SrCuGe2Si (I4mm)

SrCuGe2Si was derived from SrRhGe2Si (I4mm) by replacing Rh by Cu.

The DFT code relaxed the cell in r2SCAN, with the DFT code's soft PAW datasets, plane waves to 500 eV, Gaussian smearing of 0.1 eV. A copy was also relaxed with PBEsol.

Computing times, on virtual CPUs of a shared AMD EPYC server
Method | k-points | One run
r2SCAN | 9×9×9 | 58 s on 1 CPU
PBEsol | 9×9×9 | 37 s on 1 CPU
HSE06 | 7×7×7 | 46 s on 4 CPUs
HSEsol | 7×7×7 | 47 s on 4 CPUs
One run is the wall time to compute the 5-atom cell from scratch, at fixed geometry with those k-points, plus any analysis of its bands, orbitals and charges, which differs between methods.

The plasma energy is the unscreened one, from the bands' slopes on the Fermi surface, which was sampled on a fine grid of its own, and not on the k-mesh. It is not the plasmon's energy, which is shifted by transitions between bands. Among metals that have been measured, Drude fits to optical data mostly come within 10% of such values for simple and noble metals. They are up to about 40% lower for transition metals and their compounds, and lower still for strongly correlated ones. The mean over directions is a root mean square, and can be far from the value in any one direction: here the values in the basal plane and along c differ by a factor of up to 2.9. The resistivity is only the part that phonons cause in a perfect, ordered crystal, by the Boltzmann equation with harmonic phonons and no thermal expansion. In tests, half of 74 compounds measured 1.1 to 2 times r2SCAN's value, or 1.2 to 2.1 times PBEsol's, in part from their defects. A quarter measured more, carbides often several times as much, and a few about a third less than was computed. The mean over directions is the inverse of the mean conductivity, and is near a polycrystal's value.

Tetragonal, I4mm (No. 107), with a = 4.390 Å, c = 9.948 Å
Si 2a (0, 0, 0.398)
Ge 4b (0, 1/2, 0.257)
Sr 2a (0, 0, 0.006)
Cu 2a (0, 0, 0.636)

Method | Formation energy (eV/atom) | Volume per atom (Å³) | Resistivity from phonons at 300 K (mean over directions), in μΩ cm | Drude plasma energy (mean over directions), in eV
r2SCAN | −0.327 | 19.17 | 14.9 | 5.32
PBEsol | −0.380 | 18.74 | 13.8 | 5.29

It has no band gap in r2SCAN. It has none in HSE06 or HSEsol either.

At 0 K, r2SCAN finds no imaginary vibration in a supercell of 135 atoms.